Relaxed structures: MgLa2TiO6

Films of MgLa2TiO6 with (010) faces were cut to different thicknesses. Each has the bulk's composition, and bare surfaces. The in-plane lattice was held at the bulk's, and all atoms relaxed.

The (010) surface of MgLa2TiO6 (P21/c), 5.6 Å film, relaxed in PBEsol (VASP):
20
Lattice="5.5239 0 0 -0.0135 7.821 0 0 0 18.2221" pbc="T T F"
O 4.31 0.119 6.732
O 4.576 3.773 6.805
La 5.309 5.842 7.268
O 2.339 1.906 7.672
La 5.495 1.949 7.809
Ti 2.894 0.106 7.93
Mg 2.917 3.833 7.923
O 3.12 5.911 7.97
O 1.066 7.497 8.489
O 1.057 4.26 8.742
O 3.826 0.35 9.48
O 3.835 3.587 9.733
O 0.365 2 10.253
Ti 0.125 4.017 10.292
Mg 0.148 7.743 10.299
La 2.726 5.859 10.413
O 5.095 5.816 10.55
La 2.553 1.931 10.954
O 1.807 7.683 11.417
O 1.541 4.03 11.49

The (010) surface of MgLa2TiO6 (P21/c), 8.4 Å film, relaxed in PBEsol (VASP):
30
Lattice="5.5239 0 0 -0.0135 7.821 0 0 0 21.009" pbc="T T F"
O 4.488 0.091 6.812
O 4.74 3.797 6.777
O 2.36 1.864 7.455
La 5.408 5.798 7.571
Mg 2.931 3.803 7.684
Ti 2.936 0.108 7.815
O 3.001 5.902 7.775
La 0.032 1.985 7.866
O 1.191 7.555 8.748
O 1.163 4.126 8.896
O 3.847 0.354 9.387
O 3.954 3.57 9.41
La 2.679 5.803 10.19
Mg 0 0 10.505
Ti -0.007 3.91 10.505
O 5.099 5.817 10.451
O 0.411 2.004 10.558
La 2.831 2.018 10.819
O 1.556 4.251 11.599
O 1.663 7.467 11.622
O 4.347 3.695 12.113
O 4.319 0.266 12.261
La 5.479 5.836 13.143
O 2.51 1.919 13.234
Ti 2.574 7.713 13.194
Mg 2.58 4.018 13.325
La 0.102 2.023 13.438
O 3.151 5.957 13.555
O 0.77 4.024 14.232
O 1.023 7.73 14.197

The (010) surface of MgLa2TiO6 (P21/c), 11.1 Å film, relaxed in PBEsol (VASP):
40
Lattice="5.5239 0 0 -0.0135 7.821 0 0 0 23.796" pbc="T T F"
O 4.438 0.101 6.786
O 4.682 3.806 6.775
O 2.323 1.878 7.474
La 5.365 5.811 7.539
Mg 2.889 3.823 7.72
Ti 2.899 0.109 7.814
La 5.512 1.989 7.828
O 2.989 5.914 7.798
O 1.15 7.541 8.722
O 1.12 4.178 8.892
O 3.812 0.355 9.377
O 3.903 3.588 9.444
La 2.641 5.841 10.241
Mg 0.009 0.022 10.45
O 0.41 2.009 10.396
Ti 5.507 3.873 10.477
O 5.075 5.823 10.509
La 2.758 1.993 10.823
O 1.534 4.228 11.636
O 1.626 7.507 11.675
O 4.395 3.597 12.121
O 4.303 0.317 12.16
La -0.01 5.903 12.973
O 2.319 1.913 13.287
Mg 2.764 3.932 13.346
Ti 2.739 7.783 13.319
O 3.165 5.919 13.4
La 5.41 1.93 13.555
O 1.043 4.265 14.419
O 1.135 7.499 14.352
O 3.888 0.268 14.904
O 3.918 3.631 15.074
O 0.234 2.004 15.998
Ti 0.13 4.019 15.982
La 2.743 5.899 15.968
Mg 0.12 7.734 16.076
La 2.609 1.901 16.257
O 5.078 5.789 16.322
O 1.669 4.011 17.01
O 1.913 7.717 17.021
